Crystal record: LaLuIn2O6 (I-42m)

This crystal was modelled from LaLuAl2O6 (I-42m; itself made from LaAlO3 by substitution) by replacing Al by Sc, then replacing Sc by In.

Structure relaxed by r2SCAN in our DFT code. Also run on that structure: the hybrid HSE03 (our DFT code). Relaxed separately: PBEsol (our DFT code).

Computing times, on virtual CPUs of a shared Intel Xeon (Granite Rapids) server
Method | k-points | One run
r2SCAN (our DFT code) | 8×8×8 | 3.3 min on 1 CPU
r2SCAN (VASP) | 8×8×8 | not given
PBEsol (our DFT code) | 8×8×8 | 2.4 min on 1 CPU
r2SCAN (our DFT code, second run) | 8×8×8 | 1.7 min on 1 CPU
HSE03 (our DFT code) | 5×5×5 | 3.4 min on 2 CPUs
One run is the wall time to compute the 10-atom cell from scratch, at fixed geometry with those k-points, plus any analysis of its bands, orbitals and charges, which differs between methods.

A machine-learned potential finds that this structure, once disturbed, distorts and gains at least 163 meV per atom.

data_LaLuIn2O6
_symmetry_space_group_name_H-M 'I-42m'
_symmetry_Int_Tables_number 121
_cell_length_a 5.744
_cell_length_b 5.744
_cell_length_c 8.131
_cell_angle_alpha 90
_cell_angle_beta 90
_cell_angle_gamma 90
loop_
_atom_site_label
_atom_site_fract_x
_atom_site_fract_y
_atom_site_fract_z
O1 0.3372 0.3372 0.2277
O2 0 0.5 0
In1 0 0.5 0.25
La1 0 0 0
Lu1 0 0 0.5

La has 8 O at 2.58 to 2.87 Å; Lu has 4 O at 2.28 Å; In has 6 O at 2.03 to 2.16 Å.

Property | Method and value
Band gap (eV) | r2SCAN gives 2.86, HSE03 gives 3.45, PBEsol gives 2.19
Formation energy (eV/atom) | r2SCAN gives −2.586, PBEsol gives −2.354
Volume per atom (Å³) | r2SCAN gives 13.41, PBEsol gives 13.30
Harmonic-mean electron mass (m_e) | r2SCAN gives 0.338, PBEsol gives 0.308
Harmonic-mean hole mass (m_e) | r2SCAN gives 0.81, PBEsol gives 0.79

In r2SCAN the gap is direct; the valence edge is mainly O p.

At 0 K, the machine-learned potential SevenNet-l3i5 finds it unstable, with imaginary vibration at the zone centre (down to 246i cm⁻¹).